Relaxed structures: HfPd4Zn5

Films of HfPd4Zn5 with (101) faces were cut to different thicknesses. Each has the bulk's composition, and bare surfaces. Indices refer to the conventional cell of the ordered crystal (P4/mmm). The in-plane lattice was held at the bulk's, and all atoms relaxed.

The (101) surface of HfPd4Zn5 (P4/mmm), 6.0 Å film, relaxed in r2SCAN:
20
Lattice="15.6122 0 0 0 3.0962 0 0 0 18.4598" pbc="T T F"
Zn 1.043 1.548 6.487
Pd 9.171 0 6.929
Zn 4.501 1.548 6.989
Pd 11.986 0 7.452
Hf 14.613 0 7.648
Zn 7.343 1.548 7.709
Pd 2.668 0 7.79
Pd 5.525 0 8.734
Zn 10.197 1.548 8.653
Zn 0.95 1.548 9.143
Zn 12.815 1.548 9.317
Pd 8.241 0 9.726
Zn 3.568 1.548 9.807
Pd 11.097 0 10.67
Hf 14.765 0 10.812
Zn 6.422 1.548 10.751
Pd 1.78 0 11.007
Pd 4.594 0 11.53
Zn 9.264 1.548 11.47
Zn 12.723 1.548 11.973

The (101) surface of HfPd4Zn5 (P4/mmm), 6.0 Å film, relaxed in PBEsol:
20
Lattice="15.5085 0 0 0 3.0796 0 0 0 18.4598" pbc="T T F"
Zn 1.043 1.54 6.501
Pd 9.119 0 6.926
Zn 4.488 1.54 6.993
Pd 11.898 0 7.463
Hf 14.514 0 7.665
Zn 7.288 1.54 7.698
Pd 2.659 0 7.811
Zn 10.123 1.54 8.653
Pd 5.488 0 8.755
Zn 0.944 1.54 9.142
Zn 12.73 1.54 9.317
Pd 8.186 0 9.705
Zn 3.55 1.54 9.807
Pd 11.015 0 10.649
Hf 14.669 0 10.795
Zn 6.386 1.54 10.762
Pd 1.776 0 10.997
Pd 4.555 0 11.534
Zn 9.186 1.54 11.467
Zn 12.631 1.54 11.959

The (101) surface of HfPd4Zn5 (P4/mmm), 9.1 Å film, relaxed in r2SCAN:
30
Lattice="15.6122 0 0 0 3.0962 0 0 0 21.478" pbc="T T F"
Zn 1.219 1.548 6.638
Pd 9.107 0 6.768
Pd 12.019 0 7.163
Zn 4.323 1.548 7.2
Hf 14.682 0 7.596
Zn 7.319 1.548 7.683
Pd 2.589 0 8.184
Zn 10.232 1.548 8.425
Pd 5.569 0 8.825
Zn 12.765 1.548 9.037
Zn 0.779 1.548 9.375
Pd 8.364 0 9.602
Zn 3.774 1.548 10.021
Pd 11.152 0 10.387
Hf 14.381 0 10.739
Zn 6.575 1.548 10.739
Pd 1.998 0 11.091
Zn 9.375 1.548 11.457
Pd 4.786 0 11.876
Zn 12.37 1.548 12.103
Zn 0.385 1.548 12.441
Pd 7.581 0 12.653
Zn 2.918 1.548 13.053
Pd 10.561 0 13.294
Zn 5.831 1.548 13.795
Hf 14.08 0 13.882
Pd 1.131 0 14.316
Zn 8.827 1.548 14.278
Pd 4.043 0 14.71
Zn 11.931 1.548 14.84

The (101) surface of HfPd4Zn5 (P4/mmm), 9.1 Å film, relaxed in PBEsol:
30
Lattice="15.5085 0 0 0 3.0796 0 0 0 21.478" pbc="T T F"
Zn 1.215 1.54 6.65
Pd 9.065 0 6.789
Pd 11.927 0 7.185
Zn 4.301 1.54 7.208
Hf 14.58 0 7.605
Zn 7.271 1.54 7.685
Pd 2.573 0 8.206
Zn 10.166 1.54 8.452
Pd 5.533 0 8.84
Zn 12.688 1.54 9.047
Zn 0.763 1.54 9.368
Pd 8.309 0 9.602
Zn 3.751 1.54 10.026
Pd 11.092 0 10.4
Hf 14.285 0 10.739
Zn 6.531 1.54 10.739
Pd 1.971 0 11.078
Zn 9.311 1.54 11.452
Pd 4.753 0 11.876
Zn 12.3 1.54 12.11
Zn 0.374 1.54 12.431
Pd 7.529 0 12.638
Zn 2.896 1.54 13.026
Pd 10.49 0 13.272
Zn 5.791 1.54 13.793
Hf 13.991 0 13.873
Pd 1.135 0 14.293
Zn 8.761 1.54 14.27
Pd 3.997 0 14.689
Zn 11.847 1.54 14.828
